Relaxed structures: Ga3AlP4

In Ga3AlP4, every P atom was replaced by As or Sb. Each began in the structure of Ga3AlP4, and the atoms and the lattice relaxed within its symmetry.

Ga3AlP4 (P-43m), relaxed in PBEsol+SOC (VASP):
{"group": "P-43m", "cell": {"a": 5.445}, "sites": [["Al", "1b", 0.5, 0.5, 0.5], ["Ga", "3d", 0, 0, 0.5], ["P", "4e", 0.2497, 0.2497, 0.2497]]}

Ga3AlAs4 (P-43m), relaxed in PBEsol+SOC (VASP):
{"group": "P-43m", "cell": {"a": 5.667}, "sites": [["Al", "1b", 0.5, 0.5, 0.5], ["As", "4e", 0.2499, 0.2499, 0.2499], ["Ga", "3d", 0, 0, 0.5]]}

Ga3AlSb4 (P-43m), relaxed in PBEsol+SOC (VASP):
{"group": "P-43m", "cell": {"a": 6.129}, "sites": [["Al", "1b", 0.5, 0.5, 0.5], ["Ga", "3d", 0, 0, 0.5], ["Sb", "4e", 0.2491, 0.2491, 0.2491]]}

Ga3AlAs4 (P-43m), held on the lattice of Ga3AlP4, relaxed in r2SCAN (VASP):
{"group": "P-43m", "cell": {"a": 5.456}, "sites": [["Al", "1b", 0.5, 0.5, 0.5], ["As", "4e", 0.2503, 0.2503, 0.2503], ["Ga", "3d", 0, 0, 0.5]]}

Ga3AlAs4 (P-43m), held on the lattice of Ga3AlP4, relaxed in PBEsol (Quantum ESPRESSO):
{"group": "P-43m", "cell": {"a": 5.448}, "sites": [["Al", "1b", 0.5, 0.5, 0.5], ["As", "4e", 0.2501, 0.2501, 0.2501], ["Ga", "3d", 0, 0, 0.5]]}

Ga3AlAs4 (P-43m), held on the lattice of Ga3AlP4, relaxed in PBEsol+SOC (VASP):
{"group": "P-43m", "cell": {"a": 5.445}, "sites": [["Al", "1b", 0.5, 0.5, 0.5], ["As", "4e", 0.2499, 0.2499, 0.2499], ["Ga", "3d", 0, 0, 0.5]]}
